Relaxed structures from a DFT study of interstitial W in LiTaO3 (R3c)

They can include metastable forms and reference structures, such as a clean host or a free molecule. Learned potentials proposed many of the starting structures, and made any amorphous part.

A periodic cell (Li16O48Ta16W, charge +4, atomic moments summing to 1.9 μB), relaxed in r2SCAN:
81
Lattice="5.1374 -8.8982 0 -5.1374 -8.8982 0 -5.1374 -2.9661 -9.201" pbc="T T T"
Li -5.104 -20.706 -9.149
Ta -7.697 -10.415 -8.713
Ta -5.133 -14.809 -8.535
Ta -2.452 -10.307 -8.53
Ta -5.145 -5.822 -8.538
O -4.095 -19.472 -7.514
O -4.15 -16.143 -7.505
O -6.766 -14.969 -7.513
O -1.616 -15.046 -7.523
O -4.448 -13.255 -7.545
O -6.663 -11.618 -7.528
O -1.51 -11.627 -7.508
O -4.208 -10.411 -7.484
O -6.991 -8.888 -7.511
O -1.91 -8.77 -7.52
O -4.156 -7.285 -7.502
O -4.459 -4.381 -7.502
Li -5.124 -17.837 -6.917
Li -7.7 -13.277 -6.939
Li -2.487 -13.288 -6.902
W -5.082 -8.808 -6.683
Ta -2.661 -16.242 -6.233
Ta -5.09 -11.966 -6.228
Ta 0.032 -11.83 -6.177
Li -7.707 -10.386 -6.173
Ta -2.412 -7.297 -6.161
O -5.804 -10.244 -5.333
O -3.537 -8.693 -5.252
O -5.997 -7.638 -5.296
O -3.452 -17.684 -5.22
O -3.191 -14.756 -5.22
O -6.103 -13.149 -5.207
O -0.964 -13.149 -5.225
O -3.462 -12.035 -5.233
O -0.579 -10.269 -5.241
O -0.834 -7.555 -5.198
O -3.18 -5.831 -5.219
O -3.409 -3.039 -5.218
Li -2.497 -10.355 -4.648
Li -5.098 -5.872 -4.611
Li 0.044 -5.886 -4.473
Li 2.565 -10.332 -4.114
Ta -2.526 -13.311 -3.902
Ta 0.045 -8.876 -3.867
Ta -2.543 -4.384 -3.869
Ta -5.096 -8.879 -3.748
O -1.612 -17.96 -2.868
O -1.513 -14.647 -2.944
O -4.163 -13.523 -2.935
O 0.939 -13.51 -2.931
O -1.869 -11.789 -2.928
O -4.12 -10.244 -2.919
O 1.057 -10.166 -2.858
O -1.605 -9.098 -2.938
O -4.432 -7.351 -2.895
O 0.684 -7.324 -2.948
O -1.52 -5.692 -2.931
O -1.917 -2.854 -2.884
Li -2.472 -7.365 -2.452
Li -2.559 -16.242 -2.352
Li 0.047 -11.817 -2.36
Li -5.138 -11.882 -2.32
Ta 0.024 -14.753 -1.621
Ta -2.51 -10.425 -1.615
Ta 0.063 -5.876 -1.604
Ta 2.556 -10.338 -1.491
O -3.214 -8.852 -0.677
O -0.964 -7.236 -0.686
O -0.951 -16.098 -0.603
O -0.625 -13.254 -0.617
O -3.517 -11.681 -0.584
O 1.612 -11.698 -0.567
O -0.882 -10.554 -0.615
O -3.462 -6.069 -0.631
O 1.694 -6.108 -0.629
O -0.582 -4.349 -0.637
O -0.885 -1.616 -0.579
O 1.934 -8.821 -0.537
Li 0.015 -8.852 -0.054
Li -2.49 -4.423 -0.065
Li -2.548 -13.332 -0.016

A periodic cell (Li16O48Ta16W, charge +3, atomic moments summing to 0.9 μB), relaxed in r2SCAN:
81
Lattice="5.1374 -8.8982 0 -5.1374 -8.8982 0 -5.1374 -2.9661 -9.201" pbc="T T T"
W 0.109 -11.87 -8.767
Ta -5.093 -6.046 -8.552
Ta -5.083 -14.82 -8.493
Li -2.6 -13.338 -8.464
Ta -7.512 -10.301 -8.476
Ta -2.634 -10.288 -8.539
O -1.616 -11.805 -7.589
O -4.089 -19.347 -7.492
O -4.034 -16.112 -7.542
O -6.718 -15.029 -7.536
O -1.611 -14.904 -7.531
O -4.336 -13.288 -7.535
O -6.634 -11.694 -7.514
O -4.167 -10.562 -7.515
O -1.847 -8.856 -7.537
O -6.929 -8.79 -7.519
O -4.075 -7.275 -7.538
O -4.394 -4.461 -7.518
Li -5.066 -17.697 -6.908
Li -7.588 -13.35 -6.868
Li -5.068 -8.88 -6.8
Li -2.479 -13.341 -6.407
Ta -2.498 -16.276 -6.186
Ta -5.056 -11.875 -6.168
Ta -2.51 -7.405 -6.21
Ta 0.065 -11.822 -6.148
O -3.525 -17.586 -5.246
O -3.117 -14.76 -5.17
O -6.076 -13.197 -5.243
O -0.949 -13.159 -5.16
O -3.432 -12.088 -5.176
O -5.682 -10.328 -5.235
O -0.645 -10.292 -5.224
O -3.502 -8.72 -5.237
O -5.981 -7.598 -5.245
O -0.86 -7.584 -5.233
O -3.142 -5.863 -5.242
O -3.412 -3.139 -5.205
Li -7.615 -10.318 -4.78
Li -5.054 -14.807 -4.649
Li -2.553 -10.382 -4.62
Li -5.061 -5.925 -4.636
Ta -5.042 -8.867 -3.909
Ta 0.005 -8.853 -3.942
Ta -2.506 -4.442 -3.931
Ta -2.478 -13.368 -3.802
O -1.593 -17.965 -2.986
O 1.038 -10.209 -2.97
O 1.011 -13.554 -2.898
O -4.151 -13.527 -2.886
O -1.843 -11.804 -2.866
O -4.05 -10.187 -2.933
O -1.587 -9.059 -2.876
O 0.699 -7.354 -2.934
O -4.422 -7.343 -2.932
O -1.498 -5.759 -2.931
O -1.811 -2.923 -2.923
O -1.515 -14.687 -2.826
Li -2.537 -16.321 -2.374
Li -5.026 -11.829 -2.39
Li 0.075 -11.866 -2.278
Li -2.52 -7.37 -2.335
Ta 2.588 -10.358 -1.811
Ta 0.037 -5.933 -1.661
Ta 0.129 -14.804 -1.603
Ta -2.474 -10.401 -1.63
O 1.725 -6.126 -0.652
O -0.534 -13.288 -0.62
O -3.549 -11.67 -0.638
O 1.656 -11.603 -0.619
O -0.878 -10.556 -0.593
O -3.257 -8.859 -0.56
O 2.034 -8.851 -0.646
O -0.915 -7.264 -0.631
O -3.382 -6.148 -0.633
O -0.619 -4.412 -0.627
O -0.9 -1.569 -0.566
O -0.791 -16.245 -0.528
Li 0.075 -8.909 -0.055
Li -2.472 -13.298 -0.026
Li -2.561 -4.417 -0.033

A periodic cell (Li16O48Ta16W, charge +3, atomic moments summing to 2.8 μB), relaxed in r2SCAN:
81
Lattice="5.1374 -8.8982 0 -5.1374 -8.8982 0 -5.1374 -2.9661 -9.201" pbc="T T T"
W 0.052 -11.866 -8.936
Ta -5.085 -14.821 -8.495
Li -2.588 -13.351 -8.468
Ta -7.554 -10.326 -8.483
Ta -2.572 -10.319 -8.533
Ta -5.074 -5.994 -8.521
O -4.176 -19.453 -7.54
O -4.041 -16.115 -7.539
O -6.717 -15.027 -7.536
O -1.607 -14.902 -7.524
O -4.329 -13.291 -7.539
O -1.558 -11.81 -7.544
O -6.636 -11.687 -7.511
O -4.141 -10.579 -7.521
O -1.838 -8.855 -7.534
O -6.981 -8.818 -7.511
O -4.074 -7.247 -7.52
O -4.39 -4.374 -7.53
Li -5.056 -17.733 -6.917
Li -7.601 -13.339 -6.894
Li -5.072 -8.89 -6.827
Li -2.472 -13.345 -6.402
Ta -2.506 -16.276 -6.184
Ta -5.044 -11.863 -6.186
Ta -2.504 -7.407 -6.212
Ta 0.062 -11.854 -6.049
O -5.986 -7.604 -5.254
O -3.529 -17.594 -5.247
O -3.122 -14.758 -5.168
O -6.071 -13.189 -5.246
O -3.42 -12.091 -5.18
O -5.672 -10.324 -5.244
O -0.631 -10.315 -5.212
O -3.498 -8.717 -5.238
O -0.854 -7.589 -5.228
O -3.133 -5.856 -5.245
O -3.414 -3.118 -5.187
O -0.926 -13.185 -5.143
Li -7.597 -10.308 -4.781
Li -5.055 -14.802 -4.64
Li -2.553 -10.376 -4.606
Li -5.052 -5.95 -4.622
Ta -5.044 -8.867 -3.912
Ta 0.02 -8.819 -3.919
Ta -2.47 -4.47 -3.921
Ta -2.524 -13.361 -3.78
O -1.597 -17.968 -2.99
O 1.022 -10.218 -2.976
O -4.42 -7.329 -2.952
O -4.174 -13.523 -2.864
O 1.015 -13.528 -2.924
O -1.844 -11.808 -2.879
O -4.053 -10.186 -2.933
O -1.58 -9.064 -2.895
O 0.711 -7.349 -2.91
O -1.495 -5.769 -2.913
O -1.808 -2.925 -2.935
O -1.519 -14.667 -2.845
Li -5.04 -11.818 -2.355
Li -2.507 -16.307 -2.341
Li 0.059 -11.861 -2.271
Li -2.522 -7.388 -2.323
Ta 2.569 -10.374 -1.826
Ta 0.133 -14.771 -1.628
Ta -2.471 -10.392 -1.623
Ta 0.04 -5.927 -1.594
O -0.87 -16.162 -0.628
O -0.537 -13.267 -0.635
O -3.544 -11.669 -0.635
O 1.655 -11.616 -0.623
O -0.867 -10.551 -0.599
O -3.199 -8.851 -0.613
O 2.047 -8.87 -0.629
O -0.931 -7.269 -0.613
O -3.395 -6.137 -0.627
O 1.707 -6.126 -0.617
O -0.61 -4.409 -0.587
O -0.921 -1.622 -0.615
Li -2.473 -13.305 -0.025
Li 0.087 -8.901 -0.036
Li -2.553 -4.416 -0.018

A periodic cell (Li16O48Ta16W, charge +2, atomic moments summing to 1.9 μB), relaxed in r2SCAN:
81
Lattice="5.1374 -8.8982 0 -5.1374 -8.8982 0 -5.1374 -2.9661 -9.201" pbc="T T T"
Li -10.253 -11.829 -9.2
Ta -7.7 -10.391 -8.722
Ta -5.113 -14.806 -8.523
Ta -2.473 -10.302 -8.53
Ta -5.088 -5.89 -8.5
O -4.108 -19.462 -7.528
O -4.124 -16.114 -7.5
O -6.772 -14.987 -7.535
O -1.614 -15.043 -7.542
O -4.493 -13.254 -7.53
O -6.681 -11.609 -7.541
O -1.51 -11.643 -7.534
O -4.173 -10.456 -7.507
O -6.99 -8.905 -7.485
O -1.883 -8.772 -7.544
O -4.172 -7.291 -7.461
O -4.442 -4.387 -7.51
Li -5.101 -17.789 -6.928
Li -7.658 -13.291 -6.933
Li -2.535 -13.308 -6.93
W -5.13 -8.889 -6.468
Ta -2.571 -16.256 -6.22
Ta -5.106 -11.854 -6.233
Ta 0.019 -11.835 -6.205
Li -7.758 -10.408 -6.168
Ta -2.449 -7.327 -6.187
O -0.575 -10.278 -5.25
O -3.446 -17.679 -5.227
O -3.202 -14.728 -5.245
O -6.118 -13.155 -5.238
O -0.98 -13.142 -5.24
O -3.483 -11.998 -5.226
O -5.999 -10.364 -5.191
O -3.429 -8.729 -5.194
O -0.836 -7.567 -5.224
O -6.037 -7.467 -5.159
O -3.177 -5.847 -5.223
O -3.433 -3.056 -5.233
Li -5.102 -14.778 -4.564
Li 0.063 -14.722 -4.576
Li -2.473 -10.369 -4.584
Li 2.59 -10.321 -4.107
Ta -2.554 -13.32 -3.927
Ta 0.059 -8.873 -3.886
Ta -2.509 -4.386 -3.903
Ta -5.106 -8.867 -3.827
O 0.947 -13.508 -2.961
O -1.871 -11.787 -2.952
O 0.696 -7.32 -2.96
O -1.531 -14.613 -2.935
O -4.181 -13.507 -2.939
O -4.104 -10.241 -2.925
O 1.054 -10.168 -2.874
O -1.586 -9.096 -2.941
O -4.429 -7.327 -2.889
O -1.52 -5.708 -2.939
O -1.92 -2.873 -2.879
O -1.626 -17.96 -2.838
Li -2.488 -7.382 -2.49
Li -2.536 -16.251 -2.328
Li -5.134 -11.846 -2.308
Li 0.054 -11.818 -2.33
Ta 0.041 -14.767 -1.651
Ta -2.529 -10.426 -1.645
Ta 0.06 -5.879 -1.613
Ta 2.601 -10.318 -1.505
O -3.207 -8.843 -0.679
O -0.956 -7.244 -0.691
O 1.699 -6.102 -0.651
O -0.955 -16.093 -0.623
O -0.601 -13.26 -0.63
O -3.509 -11.699 -0.589
O 1.608 -11.67 -0.577
O -0.902 -10.557 -0.627
O -3.444 -6.041 -0.624
O -0.586 -4.37 -0.633
O -0.881 -1.658 -0.567
O 1.932 -8.816 -0.544
Li -2.5 -13.336 -0.025
Li 0.016 -8.88 -0.032
Li -2.501 -4.378 -0.035

A periodic cell (Li16O48Ta16W, charge +1, atomic moments summing to 0.9 μB), relaxed in r2SCAN:
81
Lattice="5.1374 -8.8982 0 -5.1374 -8.8982 0 -5.1374 -2.9661 -9.201" pbc="T T T"
W -4.982 -3.017 -8.732
Ta -5.04 -5.759 -8.559
Ta -5.084 -14.818 -8.521
Li -2.596 -13.349 -8.484
Ta -7.724 -10.459 -8.494
Ta -2.526 -10.363 -8.537
O -4.046 -16.096 -7.558
O -4.342 -13.289 -7.561
O -6.691 -15.025 -7.538
O -1.592 -14.872 -7.548
O -1.615 -11.862 -7.498
O -6.658 -11.716 -7.517
O -4.142 -10.586 -7.538
O -1.84 -8.87 -7.529
O -7.036 -8.833 -7.515
O -4.043 -7.187 -7.53
O -4.224 -19.303 -7.371
O -4.227 -4.41 -7.334
Li -5.102 -8.866 -6.963
Li -5.09 -17.651 -6.848
Li -7.517 -13.361 -6.81
Li -2.453 -13.352 -6.411
Ta -2.459 -16.308 -6.265
Ta -2.567 -7.411 -6.264
Ta -5.047 -11.85 -6.207
Ta 0.072 -11.827 -6.063
O -6.072 -13.184 -5.251
O -5.695 -10.321 -5.267
O -3.503 -8.735 -5.251
O -5.966 -7.596 -5.272
O -3.532 -17.547 -5.237
O -3.115 -14.765 -5.195
O -3.443 -12.098 -5.189
O -0.664 -10.305 -5.165
O -0.866 -7.575 -5.248
O -3.111 -5.871 -5.206
O -0.933 -13.191 -5.132
O -3.407 -3.093 -5.115
Li -7.62 -10.278 -4.822
Li -5.049 -14.802 -4.612
Li -2.55 -10.394 -4.611
Li -5.048 -5.933 -4.631
Ta 0.008 -8.788 -3.953
Ta -5.045 -8.873 -3.932
Ta -2.481 -4.465 -3.918
Ta -2.523 -13.414 -3.818
O -1.606 -17.958 -3.022
O -4.064 -10.214 -2.976
O 1.023 -10.194 -2.979
O -4.419 -7.35 -2.956
O 1.012 -13.557 -2.909
O -4.159 -13.548 -2.877
O -1.844 -11.827 -2.918
O -1.599 -9.05 -2.904
O 0.685 -7.349 -2.898
O -1.491 -5.748 -2.892
O -1.783 -2.929 -2.914
O -1.527 -14.707 -2.836
Li -2.555 -16.314 -2.324
Li -5.02 -11.864 -2.329
Li 0.062 -11.868 -2.325
Li -2.504 -7.376 -2.295
Ta 2.577 -10.376 -1.85
Ta -2.452 -10.41 -1.681
Ta 0.11 -14.81 -1.609
Ta 0.014 -5.913 -1.529
O -3.513 -11.694 -0.681
O -3.229 -8.9 -0.687
O -0.926 -1.529 -0.652
O -0.806 -16.231 -0.577
O -0.559 -13.287 -0.641
O 1.668 -11.624 -0.642
O -0.854 -10.555 -0.636
O 2.039 -8.871 -0.638
O -0.955 -7.244 -0.59
O -3.408 -6.151 -0.636
O 1.729 -6.157 -0.615
O -0.563 -4.374 -0.585
Li -2.528 -13.322 -0.03
Li 0.068 -8.86 -0.042
Li -2.485 -4.452 -0.009

A periodic cell (Li16O48Ta16W, charge +5, atomic moments summing to 0.9 μB), relaxed in r2SCAN:
81
Lattice="5.1374 -8.8982 0 -5.1374 -8.8982 0 -5.1374 -2.9661 -9.201" pbc="T T T"
W 0.069 -11.821 -9.021
Ta -5.078 -14.812 -8.465
Li -2.578 -13.334 -8.467
Ta -7.486 -10.308 -8.477
Ta -2.661 -10.281 -8.491
Ta -5.101 -6.084 -8.529
O -4.495 -4.286 -7.656
O -4.162 -19.539 -7.609
O -1.504 -11.752 -7.614
O -4.035 -16.118 -7.529
O -6.716 -15.02 -7.519
O -1.608 -14.912 -7.52
O -4.32 -13.273 -7.529
O -6.627 -11.696 -7.507
O -4.183 -10.544 -7.489
O -6.958 -8.82 -7.498
O -1.853 -8.841 -7.541
O -4.09 -7.248 -7.493
Li -5.055 -17.75 -6.953
Li -7.638 -13.329 -6.955
Li -5.08 -8.874 -6.738
Li -2.498 -13.362 -6.408
Ta -2.516 -16.283 -6.165
Ta -5.044 -11.873 -6.16
Ta -2.495 -7.393 -6.19
Ta 0.043 -11.852 -6.034
O -3.537 -17.61 -5.247
O -6.061 -13.201 -5.223
O -0.928 -13.194 -5.159
O -3.413 -12.099 -5.174
O -5.669 -10.333 -5.223
O -0.634 -10.312 -5.224
O -3.497 -8.703 -5.223
O -5.993 -7.62 -5.244
O -0.854 -7.584 -5.214
O -3.144 -5.844 -5.239
O -3.42 -3.131 -5.22
O -3.119 -14.766 -5.148
Li -7.595 -10.31 -4.797
Li -5.045 -14.815 -4.665
Li -5.053 -5.978 -4.662
Li -2.567 -10.372 -4.6
Ta -5.04 -8.872 -3.899
Ta 0.003 -8.822 -3.924
Ta -2.434 -4.451 -3.942
Ta -2.522 -13.391 -3.78
O -1.587 -17.961 -2.965
O 1.021 -10.219 -2.966
O -4.174 -13.522 -2.864
O 1.02 -13.484 -2.912
O -1.832 -11.822 -2.882
O -4.046 -10.188 -2.924
O -1.577 -9.084 -2.884
O -4.432 -7.318 -2.937
O 0.702 -7.348 -2.913
O -1.509 -5.768 -2.91
O -1.819 -2.914 -2.929
O -1.517 -14.675 -2.801
Li -2.52 -16.314 -2.369
Li -5.048 -11.806 -2.372
Li -2.524 -7.414 -2.353
Li 0.058 -11.826 -2.235
Ta 2.545 -10.351 -1.829
Ta 0.201 -14.695 -1.683
Ta -2.466 -10.454 -1.636
Ta 0.041 -5.941 -1.642
O -0.514 -13.277 -0.613
O -3.538 -11.68 -0.604
O 1.677 -11.587 -0.601
O -0.876 -10.568 -0.594
O -3.284 -8.866 -0.61
O 2.065 -8.847 -0.619
O -0.928 -7.286 -0.629
O -3.399 -6.153 -0.61
O 1.715 -6.126 -0.632
O -0.633 -4.404 -0.611
O -0.831 -1.545 -0.595
O -0.777 -16.279 -0.543
Li -2.431 -13.306 -0.02
Li 2.554 -13.299 -0.007
Li 0.079 -8.941 -0.048

A periodic cell (Li38O114Ta38W, charge +4, atomic moments summing to 1.9 μB), relaxed in r2SCAN:
191
Lattice="7.706 10.3812 4.6005 12.8434 -1.483 -4.6005 -5.1374 11.8642 -4.6005" pbc="T T T"
Li 7.67 10.389 -8.735
O 8.341 8.966 -7.517
O 6.155 10.559 -7.501
O 8.634 11.658 -7.511
Li 5.121 8.909 -6.864
Li 7.708 13.354 -6.857
Li 10.263 8.871 -6.846
Ta 10.29 5.944 -6.188
Ta 2.575 10.389 -6.178
Ta 10.27 14.853 -6.166
Ta 7.694 10.36 -6.098
O 12.177 2.979 -5.212
O 9.267 4.603 -5.238
O 6.777 5.714 -5.236
O 11.922 5.701 -5.226
O 4.482 7.461 -5.225
O 9.644 7.463 -5.231
O 6.704 9.037 -5.194
O 1.546 9.077 -5.238
O 11.85 9.056 -5.227
O -0.943 10.201 -5.235
O 4.215 10.164 -5.222
O 9.362 10.178 -5.207
O 1.939 11.94 -5.249
O 7.057 11.914 -5.211
O 12.215 11.909 -5.238
O 4.134 13.51 -5.225
O 9.268 13.516 -5.232
O 6.787 14.626 -5.235
O 11.923 14.618 -5.233
O 9.635 16.373 -5.227
O 11.866 17.955 -5.211
Li 7.712 7.4 -4.611
Li 12.837 7.411 -4.573
Li 2.558 7.478 -4.589
Li 0.035 11.849 -4.588
Li 5.144 11.858 -4.584
Li 10.284 11.873 -4.578
Li 7.717 16.319 -4.608
Li 12.838 16.294 -4.567
Li 10.271 2.97 -4.543
Ta 10.276 -0.016 -3.897
Ta 7.735 4.415 -3.945
Ta 12.859 4.458 -3.862
Ta -0.001 8.905 -3.886
Ta 5.112 8.886 -3.87
Ta 10.294 8.887 -3.874
Ta 2.579 13.336 -3.866
Ta 12.862 13.347 -3.894
Ta 7.706 13.363 -3.878
Ta 10.28 17.806 -3.872
Ta 15.385 17.804 -3.865
Ta -2.552 13.336 -3.771
O 13.867 3.101 -2.956
O 6.039 4.246 -2.951
O 0.908 13.136 -2.951
O 8.642 -0.219 -2.944
O 5.772 1.544 -2.933
O 10.921 1.527 -2.943
O 3.497 3.053 -2.942
O 8.704 3.117 -2.938
O 11.199 4.232 -2.934
O 3.199 5.954 -2.921
O 8.358 5.956 -2.947
O 13.5 5.971 -2.914
O 1 7.579 -2.94
O 6.13 7.551 -2.937
O 11.301 7.569 -2.924
O -1.651 8.683 -2.931
O 3.469 8.676 -2.924
O 8.633 8.67 -2.937
O 13.779 8.69 -2.916
O 0.644 10.434 -2.938
O 5.773 10.421 -2.929
O 10.931 10.427 -2.935
O 16.057 10.428 -2.932
O -1.578 11.986 -2.929
O 3.565 12.011 -2.919
O 8.716 12.031 -2.941
O 13.862 12.027 -2.927
O 6.054 13.137 -2.933
O 11.2 13.138 -2.94
O 16.341 13.149 -2.932
O -1.899 14.86 -2.922
O 3.21 14.879 -2.92
O 8.345 14.895 -2.925
O 13.478 14.885 -2.932
O 1.007 16.476 -2.929
O 6.125 16.486 -2.936
O 11.273 16.473 -2.921
O 16.41 16.495 -2.929
O 3.495 17.595 -2.94
O 8.628 17.598 -2.928
O 13.754 17.603 -2.921
O 10.916 19.341 -2.929
Li 7.719 10.377 -2.48
Li 10.268 14.827 -2.37
Li 7.742 1.448 -2.273
Li 10.312 5.919 -2.332
Li 15.417 5.934 -2.271
Li 0.001 5.968 -2.266
Li 5.105 5.951 -2.297
Li 2.56 10.36 -2.277
Li 12.846 10.391 -2.345
Li 5.119 14.811 -2.318
Li 15.399 14.858 -2.31
Li 7.75 19.282 -2.291
Li 0.018 14.828 -2.248
Ta -0.143 3.012 -1.659
Ta 7.706 7.329 -1.659
Ta 10.289 2.934 -1.602
Ta 5.266 3.037 -1.607
Ta 2.548 7.406 -1.58
Ta 12.862 7.421 -1.577
Ta 17.978 7.394 -1.593
Ta 0.025 11.852 -1.571
Ta 5.117 11.863 -1.603
Ta 10.299 11.885 -1.618
Ta 15.465 11.882 -1.629
Ta 2.546 16.333 -1.599
Ta 7.638 16.348 -1.636
Ta 12.832 16.311 -1.579
Ta 5.152 20.614 -1.642
O 1.866 0.1 -0.759
O 4.129 1.631 -0.69
O 1.68 2.7 -0.734
O 7.013 8.901 -0.679
O 9.292 10.512 -0.676
O 17.1 11.652 -0.653
O 6.819 2.795 -0.612
O 4.48 4.473 -0.637
O 9.632 4.496 -0.639
O 1.536 6.073 -0.65
O 6.7 6.066 -0.641
O 11.846 6.099 -0.628
O 4.204 7.182 -0.638
O 9.341 7.213 -0.637
O 14.511 7.209 -0.632
O 1.926 8.938 -0.615
O 12.204 8.948 -0.604
O 17.358 8.947 -0.644
O 4.147 10.538 -0.619
O 14.442 10.55 -0.614
O 19.632 10.451 -0.647
O 1.665 11.652 -0.629
O 6.797 11.68 -0.648
O 11.929 11.66 -0.64
O 4.493 13.397 -0.639
O 9.625 13.39 -0.638
O 14.769 13.379 -0.632
O 1.574 15.005 -0.626
O 6.705 14.998 -0.632
O 11.832 14.98 -0.607
O 4.212 16.121 -0.626
O 9.329 16.136 -0.631
O 1.928 17.879 -0.64
O 7.044 17.867 -0.647
O 4.146 19.432 -0.617
O 1.703 20.645 -0.643
Li 10.295 8.88 -0.077
Li 12.853 13.346 -0.053
Li 7.701 13.357 -0.075
Li 2.563 4.474 0.033
Li 5.081 8.858 0.007
Li 15.459 8.87 0.019
Li 2.569 13.344 0.003
Li 7.72 4.455 0.065
Li 5.135 17.801 0.071
Ta 7.677 10.295 0.471
Ta 10.239 5.903 0.635
Ta 12.941 10.389 0.641
Ta 10.2 14.931 0.612
Ta 5.127 5.93 0.706
Ta 2.571 10.373 0.71
Ta 5.118 14.878 0.655
O 10.925 7.494 1.624
O 6.119 13.475 1.646
O 3.486 5.712 1.662
O 5.78 7.458 1.664
O 3.609 9.066 1.667
O 8.69 9.104 1.675
O 13.834 9.071 1.681
O 6.151 10.174 1.691
O 11.159 10.305 1.681
O 8.39 11.835 1.668
O 8.614 14.592 1.664
O 5.781 16.354 1.667
Li 7.682 7.398 2.282
Li 5.103 11.806 2.267
W 10.299 11.917 2.483
Li 7.667 10.341 3.005
